Relaxed structures: Ba5Sr5Mg2

In Ba5Sr5Mg2, one Sr atom in 15 (13-fold site) was replaced by Na or Sc. All runs used one cell of 36 atoms, in which the atoms and the lattice relaxed.

Ba5Sr5Mg2 (C2/m), relaxed in HSE06:
{"group": "C2/m", "cell": {"a": 18.674, "b": 6.309, "c": 12.713, "beta": 119.21}, "sites": [["Ba", "2a", 0, 0, 0], ["Ba", "4i", 0.1107, 0, 0.7983], ["Ba", "4i", 0.1636, 0, 0.494], ["Mg", "4i", 0.1495, 0.5, 0.003], ["Sr", "2d", 0, 0.5, 0.5], ["Sr", "4i", 0.076, 0.5, 0.2243], ["Sr", "4i", 0.2438, 0, 0.2037]]}

Na substituting for Sr (13-fold site) in Ba5Sr5Mg2 (C2/m), 1 in 15, relaxed in r2SCAN:
36
Lattice="6.1166 0 -11.0546 -9.2023 -9.4035 -0.0045 -9.2023 9.4035 -0.0045" pbc="T T T"
Mg -5.837 -6.228 -11.035
Mg -0.296 0 -11.035
Mg -5.837 6.228 -11.035
Ba -12.043 0 -10.902
Sr 0.185 -3.119 -8.854
Sr 0.185 3.119 -8.854
Ba -6.462 -3.003 -8.845
Ba 2.879 0 -8.822
Ba -6.462 3.003 -8.845
Sr -3.041 0 -8.658
Sr -3.075 -6.214 -8.577
Na -9.064 0 -8.649
Sr -3.075 6.214 -8.577
Sr -6.142 -6.226 -5.559
Ba -3.085 -3.09 -5.617
Ba -12.266 0 -5.619
Ba -3.085 3.09 -5.617
Sr -6.142 6.226 -5.559
Ba -9.226 -3.134 -5.471
Sr -6.143 0 -5.491
Ba 0.018 0 -5.5
Ba -9.226 3.134 -5.471
Sr -9.245 -6.319 -2.452
Sr -9.245 6.319 -2.452
Sr -9.235 0 -2.44
Sr -12.466 -3.157 -2.283
Ba -15.132 0 -2.312
Sr -12.466 3.157 -2.283
Ba -5.93 -3.109 -2.239
Ba -5.93 3.109 -2.239
Sr -3.169 0 -2.144
Mg -11.951 0 -0.127
Mg -6.474 -6.235 -0.021
Ba -9.244 -3.163 -0.008
Ba -9.244 3.163 -0.008
Mg -6.474 6.235 -0.021

Na substituting for Sr (13-fold site) in Ba5Sr5Mg2 (C2/m), 1 in 15, relaxed in PBEsol:
36
Lattice="6.0806 0 -10.4934 -9.1251 -9.1569 0.0084 -9.1251 9.1569 0.0084" pbc="T T T"
Mg -5.813 -6.069 -10.481
Mg -0.314 -6.089 -10.455
Mg -0.267 0 -10.462
Mg -5.813 6.069 -10.481
Mg -0.314 6.089 -10.455
Ba -11.976 0 -10.329
Ba -6.309 -2.969 -8.351
Ba -6.309 2.969 -8.351
Sr 0.162 -3.037 -8.349
Ba 2.894 0 -8.347
Sr 0.162 3.037 -8.349
Na -8.932 0 -8.231
Sr -3.021 0 -8.153
Sr -3.081 -6.038 -8.11
Sr -3.081 6.038 -8.11
Sr -6.09 -6.078 -5.256
Ba -3.06 -3.013 -5.273
Ba -12.165 0 -5.305
Ba -3.06 3.013 -5.273
Sr -6.09 6.078 -5.256
Ba -9.129 -3.041 -5.234
Sr -6.084 0 -5.217
Ba 0.029 0 -5.231
Ba -9.129 3.041 -5.234
Sr -9.128 0 -2.355
Sr -9.146 -6.139 -2.329
Sr -9.146 6.139 -2.329
Sr -12.332 -3.064 -2.182
Ba -15.044 0 -2.175
Sr -12.332 3.064 -2.182
Ba -5.926 -3.047 -2.14
Sr -3.142 0 -2.078
Ba -5.926 3.047 -2.14
Mg -11.844 0 -0.1
Ba -9.151 -3.051 -0.005
Ba -9.151 3.051 -0.005

Na substituting for Sr (13-fold site) in Ba5Sr5Mg2 (C2/m), 1 in 15, relaxed in HSE06:
36
Lattice="6.1806 0 -11.163 -9.2577 -9.4478 0.0181 -9.2577 9.4478 0.0181" pbc="T T T"
Mg -5.824 -6.256 -11.111
Mg -0.271 0 -11.113
Mg -5.824 6.256 -11.111
Ba -12.076 0 -10.963
Sr 0.199 -3.136 -8.907
Ba -6.491 -2.99 -8.919
Ba 2.934 0 -8.907
Ba -6.491 2.99 -8.919
Sr 0.199 3.136 -8.907
Sr -3.048 0 -8.711
Sr -3.069 -6.243 -8.604
Na -9.143 0 -8.605
Sr -3.069 6.243 -8.604
Ba -3.117 -3.102 -5.667
Ba -3.117 3.102 -5.667
Sr -6.164 -6.258 -5.595
Ba -12.335 0 -5.639
Ba 0.041 0 -5.554
Sr -6.164 6.258 -5.595
Ba -9.251 -3.164 -5.468
Sr -6.174 0 -5.513
Ba -9.251 3.164 -5.468
Sr -9.293 -6.362 -2.483
Sr -9.273 0 -2.458
Sr -9.293 6.362 -2.483
Sr -12.523 -3.171 -2.304
Ba -15.216 0 -2.309
Sr -12.523 3.171 -2.304
Ba -5.957 -3.121 -2.237
Sr -3.157 0 -2.17
Ba -5.957 3.121 -2.237
Mg -11.997 0 -0.144
Mg -6.534 -6.261 -0.014
Ba -9.303 -3.196 0.012
Ba -9.303 3.196 0.012
Mg -6.534 6.261 -0.014

Sc substituting for Sr (13-fold site) in Ba5Sr5Mg2 (C2/m), 1 in 15, relaxed in r2SCAN:
36
Lattice="6.0727 0 -10.8836 -9.1894 -9.3433 -0.0366 -9.1894 9.3433 -0.0366" pbc="T T T"
Ba -12.198 0 -10.913
Mg -0.336 0 -10.87
Ba -3.183 -3.216 -10.848
Mg -9.473 -2.885 -10.834
Mg -6.178 0 -10.809
Mg -9.473 2.885 -10.834
Ba -3.183 3.216 -10.848
Sc -9.034 0 -8.983
Sr 0.163 -3.114 -8.743
Ba -6.494 -2.968 -8.671
Ba 2.86 0 -8.715
Ba -6.494 2.968 -8.671
Sr 0.163 3.114 -8.743
Sr -3.105 0 -8.552
Sr -2.966 -6.306 -8.486
Sr -2.966 6.306 -8.486
Ba -12.124 0 -5.654
Sr -6.27 0 -5.554
Sr -6.116 -6.226 -5.531
Ba -9.221 -3.066 -5.478
Ba -3.102 -3.113 -5.536
Ba -0.022 0 -5.451
Ba -9.221 3.066 -5.478
Ba -3.102 3.113 -5.536
Sr -6.116 6.226 -5.531
Sr -9.201 -6.24 -2.481
Sr -9.201 6.24 -2.481
Sr -12.452 -3.093 -2.263
Ba -15.111 0 -2.297
Sr -9.297 0 -2.309
Sr -12.452 3.093 -2.263
Ba -5.96 -3.145 -2.209
Sr -3.243 0 -2.18
Ba -5.96 3.145 -2.209
Mg -11.917 -6.191 -0.046
Mg -11.917 6.191 -0.046

Sc substituting for Sr (13-fold site) in Ba5Sr5Mg2 (C2/m), 1 in 15, relaxed in PBEsol:
36
Lattice="6.0445 0 -10.309 -9.1145 -9.1196 -0.0167 -9.1145 9.1196 -0.0167" pbc="T T T"
Ba -3.114 -3.091 -10.279
Mg -0.32 0 -10.292
Ba -3.114 3.091 -10.279
Mg -9.344 -2.822 -10.178
Ba -12.047 0 -10.24
Mg -6.108 0 -10.23
Mg -9.344 2.822 -10.178
Sc -8.92 0 -8.396
Sr 0.147 -3.053 -8.226
Ba -6.328 -2.927 -8.174
Ba 2.869 0 -8.243
Ba -6.328 2.927 -8.174
Sr 0.147 3.053 -8.226
Sr -2.993 -6.1 -8.005
Sr -3.086 0 -8.04
Sr -2.993 6.1 -8.005
Ba -12.076 0 -5.329
Sr -6.075 -6.069 -5.224
Ba -3.063 -3.041 -5.196
Ba -9.132 -2.949 -5.237
Sr -6.19 0 -5.228
Ba 0.001 0 -5.176
Ba -9.132 2.949 -5.237
Ba -3.063 3.041 -5.196
Sr -6.075 6.069 -5.224
Sr -9.1 -6.085 -2.344
Sr -9.1 6.085 -2.344
Sr -12.328 -3.006 -2.159
Ba -15.035 0 -2.159
Sr -9.219 0 -2.232
Sr -12.328 3.006 -2.159
Ba -5.944 -3.079 -2.105
Sr -3.17 0 -2.09
Ba -5.944 3.079 -2.105
Mg -11.853 -6.029 -0.039
Mg -11.853 6.029 -0.039

Sc substituting for Sr (13-fold site) in Ba5Sr5Mg2 (C2/m), 1 in 15, relaxed in HSE06:
36
Lattice="6.1014 0 -11.0236 -9.2095 -9.392 -0.024 -9.2095 9.392 -0.024" pbc="T T T"
Mg -5.824 -6.23 -11.052
Mg -5.824 6.23 -11.052
Ba -3.181 -3.284 -10.974
Mg -9.485 -2.871 -10.968
Ba -12.173 0 -11.044
Mg -0.312 0 -10.976
Mg -9.485 2.871 -10.968
Ba -3.181 3.284 -10.974
Mg -6.251 0 -10.911
Sc -9.063 0 -9.029
Sr 0.162 -3.115 -8.816
Ba -6.538 -2.962 -8.776
Ba 2.919 0 -8.829
Ba -6.538 2.962 -8.776
Sr 0.162 3.115 -8.816
Sr -3.143 0 -8.664
Sr -2.907 -6.365 -8.544
Sr -2.907 6.365 -8.544
Ba -12.105 0 -5.709
Sr -6.107 -6.277 -5.594
Ba -3.144 -3.116 -5.624
Sr -6.315 0 -5.622
Ba -3.144 3.116 -5.624
Sr -6.107 6.277 -5.594
Ba -9.205 -3.125 -5.475
Ba -0.015 0 -5.538
Ba -9.205 3.125 -5.475
Sr -9.224 -6.296 -2.542
Sr -9.224 6.296 -2.542
Sr -12.455 -3.115 -2.312
Ba -15.132 0 -2.34
Sr -9.314 0 -2.309
Sr -12.455 3.115 -2.312
Ba -5.967 -3.166 -2.21
Sr -3.234 0 -2.225
Ba -5.967 3.166 -2.21
